Relaxed structures: Sr2CuFeO3S

The amount of Y in Sr2CuFeO3S was varied, by putting it in place of one Sr atom (9-fold site) in cells of 32 and 16 atoms. In each cell the atoms and the lattice relaxed.

Sr2CuFeO3S (P4/nmm), spin-polarized, relaxed in r2SCAN:
{"group": "P4/nmm", "origin": 2, "cell": {"a": 3.9, "c": 15.613}, "sites": [["Cu", "2a", 0.25, 0.75, 0], ["Fe", "2c", 0.25, 0.25, 0.3094], ["O", "2c", 0.25, 0.25, 0.4309], ["O", "4f", 0.25, 0.75, 0.2887], ["S", "2c", 0.25, 0.25, 0.0897], ["Sr", "2c", 0.25, 0.25, 0.5888], ["Sr", "2c", 0.25, 0.25, 0.8157]]}

Sr2CuFeO3S (P4/nmm), spin-polarized, relaxed in PBEsol:
{"group": "P4/nmm", "origin": 2, "cell": {"a": 3.839, "c": 15.511}, "sites": [["Cu", "2a", 0.25, 0.75, 0], ["Fe", "2c", 0.25, 0.25, 0.3071], ["O", "2c", 0.25, 0.25, 0.4307], ["O", "4f", 0.25, 0.75, 0.2885], ["S", "2c", 0.25, 0.25, 0.09], ["Sr", "2c", 0.25, 0.25, 0.5883], ["Sr", "2c", 0.25, 0.25, 0.8165]]}

Y substituting for Sr (9-fold site) in Sr2CuFeO3S (P4/nmm), 12.5% Y, spin-polarized, relaxed in r2SCAN (doubtful: the result may have an error that comes from the set-up or the analysis):
32
Lattice="-3.8952 3.9397 0.0018 -3.8952 -3.9397 0.0018 3.8883 0 15.4276" pbc="T T T"
S -3.902 -1.983 1.416
S -3.902 1.982 1.416
Sr -1.985 0 2.821
Sr -5.832 0 2.852
O -1.909 -1.881 4.448
O -1.909 1.88 4.448
O -3.971 0 4.461
Fe -3.846 -1.982 4.752
Fe -3.846 1.982 4.752
O 0.263 0 4.853
Y -5.556 0 6.32
Sr -1.932 0 6.347
O -4.117 -1.657 6.698
O -4.117 1.657 6.698
O 1.83 0 8.588
O -1.891 0 8.743
Sr -0.016 -1.962 9.069
Sr -0.016 1.962 9.069
Fe -1.954 0 10.616
Fe 1.92 0 10.553
O -1.962 -1.981 10.921
O -3.922 0 10.907
O -1.962 1.981 10.921
O -0.006 0 10.985
Sr -0.015 -1.976 12.537
Sr -0.015 1.975 12.537
S -1.96 0 14.048
S 1.932 0 14.062
Cu 1.932 -1.976 15.422
Cu -0.018 0 15.414
Cu 3.884 0 15.412
Cu 1.932 1.976 15.422

Y substituting for Sr (9-fold site) in Sr2CuFeO3S (P4/nmm), 12.5% Y, spin-polarized, relaxed in PBEsol (doubtful: the result may have an error that comes from the set-up or the analysis):
32
Lattice="-3.8232 3.8207 0.004 -3.8232 -3.8207 0.004 3.8076 0 15.4084" pbc="T T T"
Cu -5.732 -1.911 0.011
Cu -7.641 0 0.012
Cu -3.817 0 0.009
Cu -5.732 1.91 0.011
S -3.817 -1.913 1.429
S -3.817 1.913 1.429
Sr -5.734 0 2.841
Sr -1.896 0 2.866
O -3.838 0 4.427
O -1.904 -1.921 4.515
O -1.904 1.921 4.515
Fe -3.807 -1.912 4.66
O 0.084 0 4.674
Fe -3.807 1.911 4.66
Y -5.488 0 6.354
Sr -1.913 0 6.362
O -4.017 -1.636 6.668
O -4.017 1.636 6.668
O 1.804 0 8.53
O -1.881 0 8.745
Sr -0.012 -1.904 9.027
Sr -0.012 1.904 9.027
Fe -1.922 0 10.643
Fe 1.891 0 10.701
O -1.926 -1.936 10.924
O -3.863 0 10.894
O 0.008 0 10.945
O -1.926 1.935 10.924
Sr -0.013 -1.915 12.543
Sr -0.013 1.914 12.543
S -1.921 0 14.029
S 1.9 0 14.028

Y substituting for Sr (9-fold site) in Sr2CuFeO3S (P4/nmm), 25% Y, spin-polarized, relaxed in r2SCAN (doubtful: two programs disagree under PBEsol):
16
Lattice="3.9615 0 0 0 3.8689 0.0166 0 0.0658 15.3138" pbc="T T T"
Cu 3.95 3.849 0.037
S 3.95 1.909 1.446
Sr 1.969 3.839 2.872
O 3.95 3.825 4.375
Fe 3.95 1.877 4.788
O 1.969 1.777 4.865
Y 1.969 3.651 6.354
O 3.95 2.499 6.696
O 1.969 0.162 8.468
Sr 3.95 1.993 9.024
Fe 1.969 0.071 10.563
O 3.95 0.057 10.773
O 1.969 2.004 10.873
Sr 3.95 1.991 12.443
S 1.969 3.92 13.974
Cu 1.969 1.98 15.317

Y substituting for Sr (9-fold site) in Sr2CuFeO3S (P4/nmm), 25% Y, spin-polarized, relaxed in PBEsol (doubtful: two programs disagree under PBEsol):
16
Lattice="3.7944 0 0 0 3.8106 0.0115 0 0.0448 15.35" pbc="T T T"
Cu 1.886 1.887 0.023
Cu 3.783 3.793 0.037
S 3.783 1.882 1.465
Sr 1.886 3.786 2.893
O 3.783 3.803 4.546
O 1.886 1.842 4.695
Fe 3.783 1.882 4.695
Y 1.886 3.619 6.369
O 3.783 2.332 6.692
O 1.886 0.099 8.479
Sr 3.783 1.939 9.021
Fe 1.886 0.041 10.684
O 3.783 0.036 10.842
O 1.886 1.946 10.845
Sr 3.783 1.939 12.488
S 1.886 3.84 13.988
